Relaxed structures: Fe2Pt

In Fe2Pt at 20 GPa, every Fe atom was replaced by Mn or Ru. Each began in the structure of Fe2Pt, and the atoms and the lattice relaxed at 20 GPa within its symmetry.

Fe2Pt (P-3m1), at 20 GPa, spin-polarized, relaxed in BEEF-vdW (VASP):
{"group": "P-3m1", "cell": {"a": 4.125, "c": 5.075}, "sites": [["Fe", "1a", 0, 0, 0], ["Fe", "1b", 0, 0, 0.5], ["Fe", "2d", "1/3", "2/3", 0.8499], ["Pt", "2d", "1/3", "2/3", 0.3387]]}

Mn2Pt (P-3m1), at 20 GPa, spin-polarized, relaxed in PBEsol (our DFT code):
{"group": "P-3m1", "cell": {"a": 4.099, "c": 5.056}, "sites": [["Mn", "1a", 0, 0, 0], ["Mn", "1b", 0, 0, 0.5], ["Mn", "2d", "1/3", "2/3", 0.847], ["Pt", "2d", "1/3", "2/3", 0.3333]]}

Mn2Pt (P-3m1), at 20 GPa, spin-polarized, relaxed in BEEF-vdW (VASP):
{"group": "P-3m1", "cell": {"a": 4.164, "c": 5.141}, "sites": [["Mn", "1a", 0, 0, 0], ["Mn", "1b", 0, 0, 0.5], ["Mn", "2d", "1/3", "2/3", 0.8455], ["Pt", "2d", "1/3", "2/3", 0.3316]]}

Ru2Pt (P-3m1), at 20 GPa, spin-polarized, relaxed in PBEsol (our DFT code):
{"group": "P-3m1", "cell": {"a": 4.255, "c": 5.189}, "sites": [["Pt", "2d", "1/3", "2/3", 0.3607], ["Ru", "1a", 0, 0, 0], ["Ru", "1b", 0, 0, 0.5], ["Ru", "2d", "1/3", "2/3", 0.8634]]}

Ru2Pt (P-3m1), at 20 GPa, spin-polarized, relaxed in BEEF-vdW (VASP):
{"group": "P-3m1", "cell": {"a": 4.311, "c": 5.26}, "sites": [["Pt", "2d", "1/3", "2/3", 0.3601], ["Ru", "1a", 0, 0, 0], ["Ru", "1b", 0, 0, 0.5], ["Ru", "2d", "1/3", "2/3", 0.8631]]}
